Relaxed structures: Ba2TiTaO6

Biaxial strain was applied to Ba2TiTaO6 in the (001) plane. Positive strain is tensile. The atoms and the rest of the lattice relaxed, so that the only stress is the imposed one.

Ba2TiTaO6 (P4/mmm), -1% biaxial strain in the (001) plane, relaxed in PBE (Quantum ESPRESSO):
{"group": "P4/mmm", "cell": {"a": 4.038, "c": 8.24}, "sites": [["Ba", "2h", 0.5, 0.5, 0.2363], ["O", "2e", 0, 0.5, 0.5], ["O", "2f", 0, 0.5, 0], ["O", "2g", 0, 0, 0.254], ["Ta", "1b", 0, 0, 0.5], ["Ti", "1a", 0, 0, 0]]}

Ba2TiTaO6 (P4/mmm), +1% biaxial strain in the (001) plane, relaxed in PBE (Quantum ESPRESSO):
{"group": "P4/mmm", "cell": {"a": 4.12, "c": 8.128}, "sites": [["Ba", "2h", 0.5, 0.5, 0.2365], ["O", "2e", 0, 0.5, 0.5], ["O", "2f", 0, 0.5, 0], ["O", "2g", 0, 0, 0.253], ["Ta", "1b", 0, 0, 0.5], ["Ti", "1a", 0, 0, 0]]}

Ba2TiTaO6 (P4/mmm), +2% biaxial strain in the (001) plane, relaxed in PBE (Quantum ESPRESSO):
{"group": "P4/mmm", "cell": {"a": 4.161, "c": 8.078}, "sites": [["Ba", "2h", 0.5, 0.5, 0.2366], ["O", "2e", 0, 0.5, 0.5], ["O", "2f", 0, 0.5, 0], ["O", "2g", 0, 0, 0.2525], ["Ta", "1b", 0, 0, 0.5], ["Ti", "1a", 0, 0, 0]]}

Ba2TiTaO6 (P4/mmm), +2% biaxial strain in the (001) plane, other dimensions held, spin-polarized, relaxed in PBE (Quantum ESPRESSO):
{"group": "P4/mmm", "cell": {"a": 4.161, "c": 8.183}, "sites": [["Ba", "2h", 0.5, 0.5, 0.2363], ["O", "2e", 0, 0.5, 0.5], ["O", "2f", 0, 0.5, 0], ["O", "2g", 0, 0, 0.2544], ["Ta", "1b", 0, 0, 0.5], ["Ti", "1a", 0, 0, 0]]}
